Relaxed structures: CoAl

One point defect at a time was put into CoAl: Al vacancy; Co-on-Al antisite; Al-on-Co antisite. The perfect cell has 36 atoms. Its lattice was held, and the atoms relaxed.

CoAl (C2/m), spin-polarized, relaxed in PBEsol:
{"group": "C2/m", "cell": {"a": 8.809, "b": 2.724, "c": 4.098, "beta": 108.78}, "sites": [["Al", "4i", 0.1139, 0, 0.3154], ["Co", "4i", 0.1296, 0.5, 0.8219]]}

A neutral Al vacancy in CoAl (C2/m), 36-atom cell, spin-polarized, relaxed in PBEsol:
35
Lattice="-5.4734 4.0858 4.226 -5.4734 -4.0858 4.226 7.7144 0 3.4102" pbc="T T T"
Al -1.721 0 2.777
Co 4.642 0 2.899
Co 0.268 -1.341 3.214
Co 0.268 1.341 3.214
Co -4.103 -2.773 3.473
Co -4.143 0 3.482
Co -4.103 2.773 3.473
Co 1.978 0 4.454
Co -2.431 -1.391 4.728
Co -2.431 1.391 4.728
Al 3.969 -1.364 4.89
Al 3.969 1.364 4.89
Al -0.409 -2.727 5.128
Al -0.409 2.727 5.128
Al -0.44 0 5.167
Al -4.827 -1.434 5.412
Al -4.827 1.434 5.412
Al 1.589 -1.375 6.46
Al 1.589 1.375 6.46
Al -2.858 -2.751 6.696
Al -2.819 0 6.703
Al -2.858 2.751 6.696
Al -7.18 -1.372 6.97
Al -7.18 1.372 6.97
Co -0.829 -1.388 7.137
Co -0.829 1.388 7.137
Co -5.196 0 7.383
Co 0.881 -2.763 8.406
Co 0.922 0 8.398
Co 0.881 2.763 8.406
Co -3.487 -1.357 8.676
Co -3.487 1.357 8.676
Co -7.897 0 8.897
Al -1.48 0 9.074
Al -3.856 0 10.718

A neutral Co-on-Al antisite in CoAl (C2/m), 36-atom cell, spin-polarized, relaxed in PBEsol:
36
Lattice="-5.4734 4.0858 4.226 -5.4734 -4.0858 4.226 7.7144 0 3.4102" pbc="T T T"
Co 0.737 0 1.218
Al -1.756 0 2.78
Co 4.646 0 2.903
Co 0.245 -1.326 3.183
Co 0.245 1.326 3.183
Co -4.13 -2.749 3.465
Co -4.153 0 3.458
Co -4.13 2.749 3.465
Co 1.985 0 4.476
Co -2.413 -1.381 4.726
Co -2.413 1.381 4.726
Al 3.978 -1.361 4.868
Al 3.978 1.361 4.868
Al -0.409 -2.726 5.134
Al -0.409 2.726 5.134
Al -0.431 0 5.161
Al -4.809 -1.408 5.409
Al -4.809 1.408 5.409
Al 1.571 -1.366 6.457
Al 1.571 1.366 6.457
Al -2.85 -2.75 6.706
Al -2.823 0 6.707
Al -2.85 2.75 6.706
Al -7.206 -1.364 6.979
Al -7.206 1.364 6.979
Co -0.838 -1.382 7.132
Co -0.838 1.382 7.132
Co -5.218 0 7.395
Co 0.922 -2.766 8.421
Co 0.929 0 8.413
Co 0.922 2.766 8.421
Co -3.487 -1.362 8.677
Co -3.487 1.362 8.677
Co -7.893 0 8.92
Al -1.484 0 9.075
Al -3.871 0 10.702

A neutral Al-on-Co antisite in CoAl (C2/m), 36-atom cell, spin-polarized, relaxed in PBEsol:
36
Lattice="-5.4734 4.0858 4.226 -5.4734 -4.0858 4.226 7.7144 0 3.4102" pbc="T T T"
Al 0.655 0 1.182
Al -1.775 0 2.755
Al 4.724 0 3.008
Co 0.208 -1.33 3.142
Co 0.208 1.33 3.142
Co -4.12 -2.729 3.5
Co -4.159 0 3.478
Co -4.12 2.729 3.5
Co 2.035 0 4.447
Co -2.389 -1.377 4.739
Co -2.389 1.377 4.739
Al -0.371 -2.666 5.044
Al 3.935 -1.424 4.971
Al 3.935 1.424 4.971
Al -0.371 2.666 5.044
Al -0.414 0 5.14
Al -4.835 -1.351 5.409
Al -4.835 1.351 5.409
Al 1.568 -1.364 6.448
Al 1.568 1.364 6.448
Al -2.911 -2.686 6.719
Al -2.819 0 6.707
Al -2.911 2.686 6.719
Al -7.213 -1.354 6.983
Al -7.213 1.354 6.983
Co -0.863 -1.405 7.116
Co -0.863 1.405 7.116
Co -5.232 0 7.385
Co 0.91 -2.723 8.384
Co 0.899 0 8.399
Co 0.91 2.723 8.384
Co -3.462 -1.342 8.683
Co -3.462 1.342 8.683
Co -7.793 0 9.016
Al -1.469 0 9.08
Al -3.751 0 10.646
